Relaxed structures: Y2Ge2O7

In Y2Ge2O7, every Y atom was replaced by Al, Sc, In or Lu. Each began in the structure of Y2Ge2O7, and the atoms and the lattice relaxed within its symmetry.

Y2Ge2O7 (P43212), relaxed in r2SCAN:
{"group": "P4_32_12", "cell": {"a": 6.814, "c": 12.411}, "sites": [["Ge", "8b", 0.0993, 0.8474, 0.3804], ["O", "4a", 0.1959, 0.8041, 0.25], ["O", "8b", 0.0313, 0.9229, 0.6236], ["O", "8b", 0.0627, 0.3381, 0.9286], ["O", "8b", 0.1431, 0.6849, 0.045], ["Y", "8b", 0.1243, 0.6473, 0.865]]}

Y2Ge2O7 (P43212), relaxed in PBEsol:
{"group": "P4_32_12", "cell": {"a": 6.798, "c": 12.374}, "sites": [["Ge", "8b", 0.0997, 0.8483, 0.381], ["O", "4a", 0.1974, 0.8026, 0.25], ["O", "8b", 0.0329, 0.9214, 0.6226], ["O", "8b", 0.0652, 0.3379, 0.9289], ["O", "8b", 0.1435, 0.6823, 0.0444], ["Y", "8b", 0.1257, 0.6465, 0.8646]]}

Y2Ge2O7 (P43212), relaxed in r2SCAN+D3(BJ)-ATM:
{"group": "P4_32_12", "cell": {"a": 6.8, "c": 12.387}, "sites": [["Ge", "8b", 0.0997, 0.8473, 0.3804], ["O", "4a", 0.1967, 0.8033, 0.25], ["O", "8b", 0.0314, 0.9232, 0.6237], ["O", "8b", 0.0626, 0.3382, 0.9287], ["O", "8b", 0.1431, 0.6846, 0.0448], ["Y", "8b", 0.1245, 0.6472, 0.8648]]}

Al2Ge2O7 (P43212), unstable to distortion according to a learned potential, relaxed in PBEsol (doubtful: two programs disagree under PBEsol):
{"group": "P4_32_12", "cell": {"a": 6.75, "c": 10.258}, "sites": [["Al", "8b", 0.0818, 0.6081, 0.8646], ["Ge", "8b", 0.0932, 0.867, 0.4111], ["O", "4a", 0.1781, 0.8219, 0.25], ["O", "8b", 0.0497, 0.3537, 0.9425], ["O", "8b", 0.0653, 0.9163, 0.603], ["O", "8b", 0.1483, 0.6538, 0.0336]]}

Sc2Ge2O7 (P43212), relaxed in r2SCAN:
{"group": "P4_32_12", "cell": {"a": 6.55, "c": 11.844}, "sites": [["Ge", "8b", 0.1031, 0.8555, 0.3863], ["O", "4a", 0.1947, 0.8053, 0.25], ["O", "8b", 0.0459, 0.9177, 0.6159], ["O", "8b", 0.0682, 0.338, 0.9306], ["O", "8b", 0.1444, 0.6659, 0.0412], ["Sc", "8b", 0.1301, 0.6388, 0.8638]]}

Sc2Ge2O7 (P43212), relaxed in PBEsol:
{"group": "P4_32_12", "cell": {"a": 6.544, "c": 11.799}, "sites": [["Ge", "8b", 0.1036, 0.8568, 0.3874], ["O", "4a", 0.1954, 0.8046, 0.25], ["O", "8b", 0.0476, 0.9161, 0.614], ["O", "8b", 0.0714, 0.3374, 0.9301], ["O", "8b", 0.1456, 0.6627, 0.0408], ["Sc", "8b", 0.1319, 0.6385, 0.8633]]}

In2Ge2O7 (P43212), relaxed in r2SCAN:
{"group": "P4_32_12", "cell": {"a": 6.67, "c": 11.962}, "sites": [["Ge", "8b", 0.1003, 0.8541, 0.3845], ["In", "8b", 0.1244, 0.6387, 0.8631], ["O", "4a", 0.1948, 0.8052, 0.25], ["O", "8b", 0.0393, 0.9159, 0.6192], ["O", "8b", 0.0614, 0.3395, 0.9321], ["O", "8b", 0.1428, 0.6743, 0.0419]]}

In2Ge2O7 (P43212), relaxed in PBEsol:
{"group": "P4_32_12", "cell": {"a": 6.687, "c": 11.938}, "sites": [["Ge", "8b", 0.1005, 0.8552, 0.3852], ["In", "8b", 0.1257, 0.6384, 0.8627], ["O", "4a", 0.1955, 0.8045, 0.25], ["O", "8b", 0.0405, 0.9149, 0.6176], ["O", "8b", 0.0639, 0.3389, 0.9315], ["O", "8b", 0.1442, 0.6723, 0.0416]]}

Lu2Ge2O7 (P43212), relaxed in PBEsol:
{"group": "P4_32_12", "cell": {"a": 6.72, "c": 12.21}, "sites": [["Ge", "8b", 0.1013, 0.8512, 0.3828], ["Lu", "8b", 0.1283, 0.6438, 0.8639], ["O", "4a", 0.1969, 0.8031, 0.25], ["O", "8b", 0.0374, 0.9202, 0.6199], ["O", "8b", 0.0671, 0.3374, 0.9292], ["O", "8b", 0.1436, 0.6761, 0.0434]]}

Lu2Ge2O7 (P43212), relaxed in r2SCAN+D3(BJ)-ATM:
{"group": "P4_32_12", "cell": {"a": 6.712, "c": 12.212}, "sites": [["Ge", "8b", 0.1014, 0.8503, 0.3822], ["Lu", "8b", 0.1274, 0.644, 0.8641], ["O", "4a", 0.1963, 0.8037, 0.25], ["O", "8b", 0.0364, 0.922, 0.621], ["O", "8b", 0.0646, 0.3377, 0.9293], ["O", "8b", 0.1431, 0.678, 0.0436]]}

In2Ge2O7 (P43212), held on the lattice of Y2Ge2O7, relaxed in r2SCAN:
{"group": "P4_32_12", "cell": {"a": 6.814, "c": 12.412}, "sites": [["Ge", "8b", 0.0965, 0.8533, 0.3832], ["In", "8b", 0.1199, 0.6374, 0.8664], ["O", "4a", 0.1848, 0.8152, 0.25], ["O", "8b", 0.0362, 0.9124, 0.6189], ["O", "8b", 0.0586, 0.3402, 0.9327], ["O", "8b", 0.1385, 0.6787, 0.0449]]}

In2Ge2O7 (P43212), held on the lattice of Y2Ge2O7, relaxed in PBEsol:
{"group": "P4_32_12", "cell": {"a": 6.798, "c": 12.374}, "sites": [["Ge", "8b", 0.0975, 0.8541, 0.3838], ["In", "8b", 0.1224, 0.6374, 0.8655], ["O", "4a", 0.1873, 0.8127, 0.25], ["O", "8b", 0.0379, 0.9119, 0.6178], ["O", "8b", 0.0619, 0.3393, 0.9325], ["O", "8b", 0.1395, 0.6762, 0.0441]]}
